Relaxed structures: InSb

Films of InSb with (110) faces were cut to different thicknesses. Each has the bulk's composition, and bare surfaces. The in-plane lattice was held at the bulk's, and all atoms relaxed.

The (110) surface of InSb (F-43m), 6.9 Å film, relaxed in PBEsol (VASP):
6
Lattice="6.5228 0 0 0 4.6123 0 0 0 17.6122" pbc="T T F"
Sb 4.944 0 6.224
In 3.515 2.306 6.969
In 6.179 0 8.806
Sb 1.363 2.306 8.806
In 3.515 2.306 10.643
Sb 4.944 0 11.388

The (110) surface of InSb (F-43m), 9.2 Å film, relaxed in PBEsol (VASP):
8
Lattice="6.5228 0 0 0 4.6123 0 0 0 19.9183" pbc="T T F"
Sb 4.922 0 6.184
In 3.593 2.306 7.104
In 6.338 0 8.639
Sb 1.455 2.306 8.913
Sb 4.716 0 11.005
In 3.076 2.306 11.279
In 0.331 0 12.815
Sb 1.661 2.306 13.735

The (110) surface of InSb (F-43m), 11.5 Å film, relaxed in PBEsol (VASP):
10
Lattice="6.5228 0 0 0 4.6123 0 0 0 22.2244" pbc="T T F"
Sb 4.993 0 6.225
In 3.629 2.306 7.064
In 6.34 0 8.726
Sb 1.462 2.306 8.828
Sb 4.786 0 11.112
In 3.133 2.306 11.112
Sb 1.462 2.306 13.397
In 6.34 0 13.499
In 3.629 2.306 15.16
Sb 4.993 0 15.999

The (110) surface of InSb (F-43m), 13.8 Å film, relaxed in PBEsol (VASP):
12
Lattice="6.5228 0 0 0 4.6123 0 0 0 24.5306" pbc="T T F"
Sb 4.987 0 6.201
In 3.644 2.306 7.088
In 6.382 0 8.671
Sb 1.493 2.306 8.881
Sb 4.796 0 11.039
In 3.158 2.306 11.189
In 6.42 0 13.342
Sb 1.535 2.306 13.491
Sb 4.755 0 15.649
In 3.12 2.306 15.859
In 0.383 0 17.442
Sb 1.725 2.306 18.33
